Relaxed structures: GaAl2BN4

In GaAl2BN4, one Ga atom in 5 was replaced by Zn, Ge or Sn. All runs used one cell of 40 atoms, in which the atoms and the lattice relaxed.

GaAl2BN4 (I-4), relaxed in N12 (VASP):
{"group": "I-4", "cell": {"a": 4.192, "c": 8.295}, "sites": [["Al", "2a", 0, 0, 0], ["Al", "2d", 0, 0.5, 0.75], ["B", "2b", 0, 0, 0.5], ["Ga", "2c", 0, 0.5, 0.25], ["N", "8g", 0.2141, 0.7718, 0.6112]]}

GaAl2BN4 (I-4), relaxed in r2SCAN+rVV10 (our DFT code):
{"group": "I-4", "cell": {"a": 4.224, "c": 8.367}, "sites": [["Al", "2a", 0, 0, 0], ["Al", "2d", 0, 0.5, 0.75], ["B", "2b", 0, 0, 0.5], ["Ga", "2c", 0, 0.5, 0.25], ["N", "8g", 0.2156, 0.7717, 0.6118]]}

GaAl2BN4 (I-4), relaxed in HSE06 (our DFT code):
{"group": "I-4", "cell": {"a": 4.223, "c": 8.36}, "sites": [["Al", "2a", 0, 0, 0], ["Al", "2d", 0, 0.5, 0.75], ["B", "2b", 0, 0, 0.5], ["Ga", "2c", 0, 0.5, 0.25], ["N", "8g", 0.215, 0.7724, 0.6116]]}

Zn substituting for Ga in GaAl2BN4 (I-4), 1 in 5, spin-polarized, relaxed in r2SCAN (our DFT code):
{"group": "I-4", "cell": {"a": 9.432, "c": 8.439}, "sites": [["Al", "2b", 0, 0, 0.5], ["Al", "2d", 0, 0.5, 0.75], ["Al", "8g", 0.0988, 0.7974, 0.2491], ["Al", "8g", 0.0995, 0.3008, 0.9989], ["B", "2a", 0, 0, 0], ["B", "8g", 0.1, 0.2996, 0.5013], ["Ga", "8g", 0.1, 0.8008, 0.7501], ["N", "8g", 0.0342, 0.6625, 0.3946], ["N", "8g", 0.0406, 0.1351, 0.111], ["N", "8g", 0.0604, 0.1641, 0.6132], ["N", "8g", 0.0661, 0.641, 0.8869], ["N", "8g", 0.2339, 0.2594, 0.3881], ["Zn", "2c", 0, 0.5, 0.25]]}

Zn substituting for Ga in GaAl2BN4 (I-4), 1 in 5, spin-polarized, relaxed in PBEsol (our DFT code):
{"group": "I-4", "cell": {"a": 9.437, "c": 8.432}, "sites": [["Al", "2b", 0, 0, 0.5], ["Al", "2d", 0, 0.5, 0.75], ["Al", "8g", 0.0988, 0.7972, 0.2491], ["Al", "8g", 0.0994, 0.3011, 0.9992], ["B", "2a", 0, 0, 0], ["B", "8g", 0.1001, 0.2994, 0.5014], ["Ga", "8g", 0.1, 0.8008, 0.75], ["N", "8g", 0.0332, 0.6623, 0.3946], ["N", "8g", 0.0405, 0.1341, 0.1105], ["N", "8g", 0.0606, 0.165, 0.6128], ["N", "8g", 0.0671, 0.6409, 0.8873], ["N", "8g", 0.2331, 0.2594, 0.3887], ["Zn", "2c", 0, 0.5, 0.25]]}

Zn substituting for Ga in GaAl2BN4 (I-4), 1 in 5, spin-polarized, relaxed in N12 (VASP):
{"group": "I-4", "cell": {"a": 9.348, "c": 8.359}, "sites": [["Al", "2b", 0, 0, 0.5], ["Al", "2d", 0, 0.5, 0.75], ["Al", "8g", 0.0987, 0.7973, 0.2489], ["Al", "8g", 0.0994, 0.3009, 0.9988], ["B", "2a", 0, 0, 0], ["B", "8g", 0.1001, 0.2994, 0.5016], ["Ga", "8g", 0.1001, 0.8008, 0.75], ["N", "8g", 0.0341, 0.6637, 0.3957], ["N", "8g", 0.0401, 0.1347, 0.1104], ["N", "8g", 0.061, 0.1643, 0.6128], ["N", "8g", 0.0666, 0.6404, 0.8873], ["N", "8g", 0.2334, 0.26, 0.3887], ["Zn", "2c", 0, 0.5, 0.25]]}

Zn substituting for Ga in GaAl2BN4 (I-4), 1 in 5, spin-polarized, relaxed in r2SCAN+rVV10 (our DFT code):
{"group": "I-4", "cell": {"a": 9.42, "c": 8.427}, "sites": [["Al", "2b", 0, 0, 0.5], ["Al", "2d", 0, 0.5, 0.75], ["Al", "8g", 0.0988, 0.7974, 0.2491], ["Al", "8g", 0.0994, 0.3008, 0.9989], ["B", "2a", 0, 0, 0], ["B", "8g", 0.1, 0.2996, 0.5014], ["Ga", "8g", 0.1, 0.8008, 0.75], ["N", "8g", 0.0342, 0.6624, 0.3946], ["N", "8g", 0.0406, 0.1351, 0.111], ["N", "8g", 0.0605, 0.1641, 0.6132], ["N", "8g", 0.0662, 0.641, 0.8868], ["N", "8g", 0.2338, 0.2594, 0.3881], ["Zn", "2c", 0, 0.5, 0.25]]}

Zn substituting for Ga in GaAl2BN4 (I-4), 1 in 5, spin-polarized, relaxed in HSE06 (our DFT code):
{"group": "I-4", "cell": {"a": 9.418, "c": 8.426}, "sites": [["Al", "2b", 0, 0, 0.5], ["Al", "2d", 0, 0.5, 0.75], ["Al", "8g", 0.0988, 0.7973, 0.2489], ["Al", "8g", 0.0994, 0.3006, 0.9985], ["B", "2a", 0, 0, 0], ["B", "8g", 0.1003, 0.2994, 0.5017], ["Ga", "8g", 0.1, 0.8009, 0.7499], ["N", "8g", 0.034, 0.6627, 0.3955], ["N", "8g", 0.0405, 0.1347, 0.1109], ["N", "8g", 0.0607, 0.1644, 0.613], ["N", "8g", 0.0666, 0.641, 0.8868], ["N", "8g", 0.2333, 0.2595, 0.3883], ["Zn", "2c", 0, 0.5, 0.25]]}

Ge substituting for Ga in GaAl2BN4 (I-4), 1 in 5, spin-polarized, relaxed in r2SCAN (our DFT code):
{"group": "I-4", "cell": {"a": 9.482, "c": 8.338}, "sites": [["Al", "2b", 0, 0, 0.5], ["Al", "2d", 0, 0.5, 0.75], ["Al", "8g", 0.0986, 0.298, 0], ["Al", "8g", 0.101, 0.8016, 0.249], ["B", "2a", 0, 0, 0], ["B", "8g", 0.1038, 0.3003, 0.5014], ["Ga", "8g", 0.0995, 0.8, 0.7491], ["Ge", "2c", 0, 0.5, 0.25], ["N", "8g", 0.0344, 0.6555, 0.3834], ["N", "8g", 0.0404, 0.1336, 0.1126], ["N", "8g", 0.0602, 0.1669, 0.6097], ["N", "8g", 0.0659, 0.6406, 0.8886], ["N", "8g", 0.2351, 0.2589, 0.3892]]}

Ge substituting for Ga in GaAl2BN4 (I-4), 1 in 5, spin-polarized, relaxed in PBEsol (our DFT code):
{"group": "I-4", "cell": {"a": 9.497, "c": 8.314}, "sites": [["Al", "2b", 0, 0, 0.5], ["Al", "2d", 0, 0.5, 0.75], ["Al", "8g", 0.0988, 0.2979, 0.9998], ["Al", "8g", 0.101, 0.8019, 0.2492], ["B", "2a", 0, 0, 0], ["B", "8g", 0.103, 0.3005, 0.5007], ["Ga", "8g", 0.0995, 0.7998, 0.7494], ["Ge", "2c", 0, 0.5, 0.25], ["N", "8g", 0.033, 0.656, 0.3841], ["N", "8g", 0.0404, 0.1325, 0.1122], ["N", "8g", 0.06, 0.1681, 0.6091], ["N", "8g", 0.0667, 0.6404, 0.8892], ["N", "8g", 0.234, 0.2592, 0.3893]]}

Ge substituting for Ga in GaAl2BN4 (I-4), 1 in 5, spin-polarized, relaxed in N12 (VASP):
{"group": "I-4", "cell": {"a": 9.399, "c": 8.242}, "sites": [["Al", "2b", 0, 0, 0.5], ["Al", "2d", 0, 0.5, 0.75], ["Al", "8g", 0.0987, 0.2978, 0.9999], ["Al", "8g", 0.1011, 0.8018, 0.2491], ["B", "2a", 0, 0, 0], ["B", "8g", 0.1035, 0.3004, 0.501], ["Ga", "8g", 0.0994, 0.7999, 0.7493], ["Ge", "2c", 0, 0.5, 0.25], ["N", "8g", 0.0338, 0.6558, 0.3837], ["N", "8g", 0.0398, 0.133, 0.1121], ["N", "8g", 0.0607, 0.1675, 0.609], ["N", "8g", 0.0662, 0.64, 0.8893], ["N", "8g", 0.2346, 0.2595, 0.3896]]}

Ge substituting for Ga in GaAl2BN4 (I-4), 1 in 5, spin-polarized, relaxed in r2SCAN+rVV10 (our DFT code):
{"group": "I-4", "cell": {"a": 9.468, "c": 8.327}, "sites": [["Al", "2b", 0, 0, 0.5], ["Al", "2d", 0, 0.5, 0.75], ["Al", "8g", 0.0986, 0.298, 0], ["Al", "8g", 0.101, 0.8016, 0.249], ["B", "2a", 0, 0, 0], ["B", "8g", 0.1037, 0.3003, 0.5013], ["Ga", "8g", 0.0994, 0.8, 0.7492], ["Ge", "2c", 0, 0.5, 0.25], ["N", "8g", 0.0343, 0.6555, 0.3835], ["N", "8g", 0.0405, 0.1336, 0.1126], ["N", "8g", 0.0601, 0.1669, 0.6097], ["N", "8g", 0.0658, 0.6406, 0.8886], ["N", "8g", 0.2351, 0.2589, 0.3892]]}

Sn substituting for Ga in GaAl2BN4 (I-4), 1 in 5, spin-polarized, relaxed in r2SCAN (our DFT code) (doubtful: the k-mesh, or the interpolation on it, may be too coarse):
{"group": "I-4", "cell": {"a": 9.517, "c": 8.445}, "sites": [["Al", "2b", 0, 0, 0.5], ["Al", "2d", 0, 0.5, 0.75], ["Al", "8g", 0.0991, 0.8021, 0.2489], ["Al", "8g", 0.1005, 0.2965, 0.9954], ["B", "2a", 0, 0, 0], ["B", "8g", 0.1, 0.2974, 0.5047], ["Ga", "8g", 0.1011, 0.7999, 0.7496], ["N", "8g", 0.0384, 0.6689, 0.3991], ["N", "8g", 0.0416, 0.134, 0.1111], ["N", "8g", 0.0589, 0.1643, 0.6142], ["N", "8g", 0.0664, 0.6405, 0.8872], ["N", "8g", 0.2324, 0.2614, 0.3871], ["Sn", "2c", 0, 0.5, 0.25]]}

Sn substituting for Ga in GaAl2BN4 (I-4), 1 in 5, spin-polarized, relaxed in PBEsol (our DFT code):
{"group": "I-4", "cell": {"a": 9.539, "c": 8.386}, "sites": [["Al", "2b", 0, 0, 0.5], ["Al", "2d", 0, 0.5, 0.75], ["Al", "8g", 0.0998, 0.8032, 0.2487], ["Al", "8g", 0.1004, 0.296, 0.9953], ["B", "2a", 0, 0, 0], ["B", "8g", 0.1006, 0.2978, 0.5039], ["Ga", "8g", 0.1008, 0.7997, 0.7499], ["N", "8g", 0.0373, 0.6675, 0.3967], ["N", "8g", 0.0413, 0.1328, 0.1109], ["N", "8g", 0.0589, 0.1662, 0.6127], ["N", "8g", 0.0675, 0.6401, 0.8884], ["N", "8g", 0.2312, 0.2613, 0.3876], ["Sn", "2c", 0, 0.5, 0.25]]}

Sn substituting for Ga in GaAl2BN4 (I-4), 1 in 5, spin-polarized, relaxed in N12 (VASP):
{"group": "I-4", "cell": {"a": 9.445, "c": 8.314}, "sites": [["Al", "2b", 0, 0, 0.5], ["Al", "2d", 0, 0.5, 0.75], ["Al", "8g", 0.0996, 0.803, 0.2485], ["Al", "8g", 0.1002, 0.2961, 0.9953], ["B", "2a", 0, 0, 0], ["B", "8g", 0.1007, 0.2977, 0.5041], ["Ga", "8g", 0.1007, 0.7997, 0.7498], ["N", "8g", 0.0378, 0.668, 0.3969], ["N", "8g", 0.0411, 0.1332, 0.1108], ["N", "8g", 0.0595, 0.1655, 0.6127], ["N", "8g", 0.0671, 0.6396, 0.8884], ["N", "8g", 0.2317, 0.2617, 0.3877], ["Sn", "2c", 0, 0.5, 0.25]]}

Sn substituting for Ga in GaAl2BN4 (I-4), 1 in 5, spin-polarized, relaxed in r2SCAN+rVV10 (our DFT code) (doubtful: the k-mesh, or the interpolation on it, may be too coarse):
{"group": "I-4", "cell": {"a": 9.505, "c": 8.43}, "sites": [["Al", "2b", 0, 0, 0.5], ["Al", "2d", 0, 0.5, 0.75], ["Al", "8g", 0.0992, 0.8022, 0.2489], ["Al", "8g", 0.1005, 0.2964, 0.9954], ["B", "2a", 0, 0, 0], ["B", "8g", 0.1001, 0.2974, 0.5046], ["Ga", "8g", 0.101, 0.7999, 0.7496], ["N", "8g", 0.0384, 0.6687, 0.3988], ["N", "8g", "1/24", 0.134, 0.1111], ["N", "8g", 0.0589, 0.1644, 0.6141], ["N", "8g", 0.0665, 0.6405, 0.8873], ["N", "8g", 0.2323, 0.2614, 0.3871], ["Sn", "2c", 0, 0.5, 0.25]]}
